Relaxed structures: TaNbCN

A uniaxial stress strained TaNbCN along [010]. Positive strain is tensile. Indices refer to the conventional cell of the ordered crystal (Cm). The atoms and the rest of the lattice relaxed, so that the only stress is the imposed one.

TaNbCN (Cm), relaxed in PBEsol (VASP):
{"group": "Cm", "cell": {"a": 15.649, "b": 3.019, "c": 5.426, "beta": 90.0}, "sites": [["C", "2a", 0.1651, 0.5, 0.0004], ["C", "2a", 0.3341, 0, 0.5005], ["C", "2a", 0.3343, 0, 0.9988], ["N", "2a", 0.0009, 0, 0.5], ["N", "2a", 0.0011, 0, 0.0008], ["N", "2a", 0.1645, 0.5, 0.4998], ["Nb", "2a", 0.1114, 0, 0.7544], ["Nb", "2a", 0.2218, 0, 0.2455], ["Nb", "2a", 0.3884, 0.5, 0.2512], ["Ta", "2a", 0.0563, 0.5, 0.2488], ["Ta", "2a", 0.2776, 0.5, 0.7505], ["Ta", "2a", 0.4446, 0, 0.7492]]}

TaNbCN (Cm), relaxed in LAK (VASP):
{"group": "Cm", "cell": {"a": 15.906, "b": 3.066, "c": 5.547, "beta": 90.02}, "sites": [["C", "2a", 0.1649, 0.5, 0.9995], ["C", "2a", 0.3338, 0, 0.496], ["C", "2a", 0.3348, 0, 0.0047], ["N", "2a", 0.001, 0, 0.9981], ["N", "2a", 0.0011, 0, 0.5003], ["N", "2a", 0.1641, 0.5, 0.5007], ["Nb", "2a", 0.1115, 0, 0.2435], ["Nb", "2a", 0.222, 0, 0.7576], ["Nb", "2a", 0.3874, 0.5, 0.7477], ["Ta", "2a", 0.0574, 0.5, 0.7516], ["Ta", "2a", 0.2782, 0.5, 0.249], ["Ta", "2a", 0.4437, 0, 0.2512]]}

TaNbCN (Cm), -1.2% uniaxial strain along [010], relaxed in PBEsol (VASP):
{"group": "Cm", "cell": {"a": 15.698, "b": 2.983, "c": 5.442, "beta": 90.03}, "sites": [["C", "2a", 0.1658, 0.5, 0.999], ["C", "2a", 0.166, 0.5, 0.5005], ["C", "2a", 0.3349, 0, 0.0004], ["N", "2a", 0.3354, 0, 0.4997], ["N", "2a", 0.499, 0.5, 0.0009], ["N", "2a", 0.4991, 0.5, 0.5], ["Nb", "2a", 0.1113, 0, 0.2514], ["Nb", "2a", 0.2779, 0.5, 0.2454], ["Nb", "2a", 0.3889, 0.5, 0.7542], ["Ta", "2a", 0.0558, 0.5, 0.7495], ["Ta", "2a", 0.2227, 0, 0.7503], ["Ta", "2a", 0.4434, 0, 0.2487]]}

TaNbCN (Cm), -2.4% uniaxial strain along [010], relaxed in PBEsol (VASP):
{"group": "Cm", "cell": {"a": 15.751, "b": 2.946, "c": 5.458, "beta": 90.07}, "sites": [["C", "2a", 0.1652, 0.5, 0.9998], ["C", "2a", 0.334, 0, 0.4995], ["C", "2a", 0.3342, 0, 0.0009], ["N", "2a", 0.0009, 0, 0.4999], ["N", "2a", 0.001, 0, 0.999], ["N", "2a", 0.1647, 0.5, 0.5005], ["Nb", "2a", 0.1107, 0, 0.246], ["Nb", "2a", 0.2225, 0, 0.7548], ["Nb", "2a", 0.3891, 0.5, 0.7483], ["Ta", "2a", 0.0571, 0.5, 0.7514], ["Ta", "2a", 0.277, 0.5, 0.2499], ["Ta", "2a", 0.4437, 0, 0.2502]]}

TaNbCN (Cm), -3.6% uniaxial strain along [010], relaxed in PBEsol (VASP):
{"group": "Cm", "cell": {"a": 15.801, "b": 2.91, "c": 5.473, "beta": 90.12}, "sites": [["C", "2a", 0.1652, 0.5, 0.9999], ["C", "2a", 0.334, 0, 0.4995], ["C", "2a", 0.3341, 0, 0.0008], ["N", "2a", 0.0008, 0, 0.4998], ["N", "2a", 0.001, 0, 0.9989], ["N", "2a", 0.1648, 0.5, 0.5007], ["Nb", "2a", 0.1103, 0, 0.2461], ["Nb", "2a", 0.2229, 0, 0.755], ["Nb", "2a", 0.3895, 0.5, 0.748], ["Ta", "2a", 0.0575, 0.5, 0.7514], ["Ta", "2a", 0.2766, 0.5, 0.2502], ["Ta", "2a", 0.4433, 0, 0.2497]]}

TaNbCN (Cm), -3.6% uniaxial strain along [010], relaxed in LAK (VASP):
{"group": "Cm", "cell": {"a": 16.066, "b": 2.955, "c": 5.589, "beta": 90.22}, "sites": [["C", "2a", 0.165, 0.5, 0.9998], ["C", "2a", 0.3338, 0, 0.4956], ["C", "2a", 0.3344, 0, 0.0047], ["N", "2a", 0.0009, 0, 0.9976], ["N", "2a", 0.0009, 0, 0.4998], ["N", "2a", 0.1644, 0.5, 0.5017], ["Nb", "2a", 0.1106, 0, 0.2442], ["Nb", "2a", 0.2228, 0, 0.7585], ["Nb", "2a", 0.3886, 0.5, 0.7467], ["Ta", "2a", 0.0582, 0.5, 0.7515], ["Ta", "2a", 0.2774, 0.5, 0.2505], ["Ta", "2a", 0.4428, 0, 0.2493]]}

TaNbCN (Cm), -3.6% uniaxial strain along [010], other dimensions held, relaxed in PBEsol (VASP):
{"group": "Cm", "cell": {"a": 15.65, "b": 2.91, "c": 5.426, "beta": 90.0}, "sites": [["C", "2a", 0.1652, 0.5, 0.0003], ["C", "2a", 0.334, 0, 0.5003], ["C", "2a", 0.3341, 0, 0.9992], ["N", "2a", 0.0008, 0, 0.5001], ["N", "2a", 0.0009, 0, 0.001], ["N", "2a", 0.1648, 0.5, 0.4996], ["Nb", "2a", 0.1105, 0, 0.7538], ["Nb", "2a", 0.2228, 0, 0.2456], ["Nb", "2a", 0.3894, 0.5, 0.2515], ["Ta", "2a", 0.0572, 0.5, 0.2487], ["Ta", "2a", 0.2766, 0.5, 0.75], ["Ta", "2a", 0.4435, 0, 0.7499]]}
